Relaxed structures: BN

Hydrostatic pressure was applied to BN. The atoms and the lattice relaxed at each pressure.

BN (P63mc), relaxed in PBE+D3(BJ) (CP2K):
{"group": "P6_3mc", "cell": {"a": 2.544, "c": 4.207}, "sites": [["B", "2b", "1/3", "2/3", 0.4998], ["N", "2b", "1/3", "2/3", 0.1253]]}

BN (P63mc), at 4 GPa, relaxed in PBEsol (VASP):
{"group": "P6_3mc", "cell": {"a": 2.534, "c": 4.191}, "sites": [["B", "2b", "1/3", "2/3", 0.4997], ["N", "2b", "1/3", "2/3", 0.1253]]}

BN (P63mc), at 8 GPa, relaxed in PBEsol (VASP):
{"group": "P6_3mc", "cell": {"a": 2.526, "c": 4.178}, "sites": [["B", "2b", "1/3", "2/3", 0.4997], ["N", "2b", "1/3", "2/3", 0.1253]]}

BN (P63mc), at 16 GPa, relaxed in PBEsol (VASP):
{"group": "P6_3mc", "cell": {"a": 2.51, "c": 4.153}, "sites": [["B", "2b", "1/3", "2/3", 0.4996], ["N", "2b", "1/3", "2/3", 0.1254]]}

BN (P63mc), at 16 GPa, relaxed in PBE (Quantum ESPRESSO):
{"group": "P6_3mc", "cell": {"a": 2.52, "c": 4.169}, "sites": [["B", "2b", "1/3", "2/3", 0.4997], ["N", "2b", "1/3", "2/3", 0.1253]]}

BN (P63mc), at 16 GPa, relaxed in PBE+D3(BJ) (CP2K):
{"group": "P6_3mc", "cell": {"a": 2.51, "c": 4.153}, "sites": [["B", "2b", "1/3", "2/3", 0.4996], ["N", "2b", "1/3", "2/3", 0.1254]]}
